Relaxed structures: CoNiCu

In CoNiCu, every Co atom was replaced by Ru, Rh or Ir. Each began in the structure of CoNiCu, and the atoms and the lattice relaxed within its symmetry.

CoNiCu (P3m1), spin-polarized, relaxed in optB88-vdW (VASP):
{"group": "P3m1", "cell": {"a": 2.496, "c": 6.191}, "sites": [["Co", "1a", 0, 0, 0.0003], ["Cu", "1c", "2/3", "1/3", 0.6598], ["Ni", "1b", "1/3", "2/3", 0.3205]]}

CoNiCu (P3m1), spin-polarized, relaxed in HSE06 (our DFT code):
{"group": "P3m1", "cell": {"a": 2.495, "c": 6.36}, "sites": [["Co", "1a", 0, 0, 0.9978], ["Cu", "1c", "2/3", "1/3", 0.6586], ["Ni", "1b", "1/3", "2/3", 0.3243]]}

RuNiCu (P3m1), relaxed in optB88-vdW (VASP):
{"group": "P3m1", "cell": {"a": 2.611, "c": 6.294}, "sites": [["Cu", "1c", "2/3", "1/3", 0.6507], ["Ni", "1b", "1/3", "2/3", 0.3264], ["Ru", "1a", 0, 0, 0.0035]]}

RhNiCu (P3m1), spin-polarized, relaxed in r2SCAN (our DFT code):
{"group": "P3m1", "cell": {"a": 2.606, "c": 6.216}, "sites": [["Cu", "1c", "2/3", "1/3", 0.6505], ["Ni", "1b", "1/3", "2/3", 0.3301], ["Rh", "1a", 0, 0, 0]]}

RhNiCu (P3m1), spin-polarized, relaxed in optB88-vdW (VASP):
{"group": "P3m1", "cell": {"a": 2.629, "c": 6.275}, "sites": [["Cu", "1c", "2/3", "1/3", 0.6505], ["Ni", "1b", "1/3", "2/3", 0.3303], ["Rh", "1a", 0, 0, 0.9997]]}

RhNiCu (P3m1), spin-polarized, relaxed in HSE06 (our DFT code):
{"group": "P3m1", "cell": {"a": 2.631, "c": 6.307}, "sites": [["Cu", "1c", "2/3", "1/3", 0.6532], ["Ni", "1b", "1/3", "2/3", 0.3275], ["Rh", "1a", 0, 0, 0.9999]]}

IrNiCu (P3m1), spin-polarized, relaxed in r2SCAN (our DFT code):
{"group": "P3m1", "cell": {"a": 2.632, "c": 6.211}, "sites": [["Cu", "1c", "2/3", "1/3", 0.6495], ["Ir", "1a", 0, 0, 0.0005], ["Ni", "1b", "1/3", "2/3", 0.3307]]}

IrNiCu (P3m1), spin-polarized, relaxed in optB88-vdW (VASP):
{"group": "P3m1", "cell": {"a": 2.661, "c": 6.256}, "sites": [["Cu", "1c", "2/3", "1/3", 0.6487], ["Ir", "1a", 0, 0, 0.0013], ["Ni", "1b", "1/3", "2/3", 0.3305]]}

IrNiCu (P3m1), spin-polarized, relaxed in HSE06 (our DFT code):
{"group": "P3m1", "cell": {"a": 2.655, "c": 6.3}, "sites": [["Cu", "1c", "2/3", "1/3", 0.6523], ["Ir", "1a", 0, 0, 0], ["Ni", "1b", "1/3", "2/3", 0.3283]]}

IrNiCu (P3m1), held on the lattice of CoNiCu, spin-polarized, relaxed in r2SCAN (our DFT code):
{"group": "P3m1", "cell": {"a": 2.477, "c": 6.175}, "sites": [["Cu", "1c", "2/3", "1/3", 0.6482], ["Ir", "1a", 0, 0, 0.9989], ["Ni", "1b", "1/3", "2/3", 0.3335]]}

IrNiCu (P3m1), held on the lattice of CoNiCu, spin-polarized, relaxed in PBEsol (our DFT code):
{"group": "P3m1", "cell": {"a": 2.463, "c": 6.099}, "sites": [["Cu", "1c", "2/3", "1/3", 0.6482], ["Ir", "1a", 0, 0, 0.9988], ["Ni", "1b", "1/3", "2/3", 0.3336]]}

IrNiCu (P3m1), held on the lattice of CoNiCu, spin-polarized, relaxed in optB88-vdW (VASP):
{"group": "P3m1", "cell": {"a": 2.496, "c": 6.19}, "sites": [["Cu", "1c", "2/3", "1/3", 0.6474], ["Ir", "1a", 0, 0, 0.9991], ["Ni", "1b", "1/3", "2/3", 0.334]]}

IrNiCu (P3m1), held on the lattice of CoNiCu, spin-polarized, relaxed in HSE06 (our DFT code):
{"group": "P3m1", "cell": {"a": 2.495, "c": 6.361}, "sites": [["Cu", "1c", "2/3", "1/3", 0.65], ["Ir", "1a", 0, 0, 0.0002], ["Ni", "1b", "1/3", "2/3", 0.3304]]}
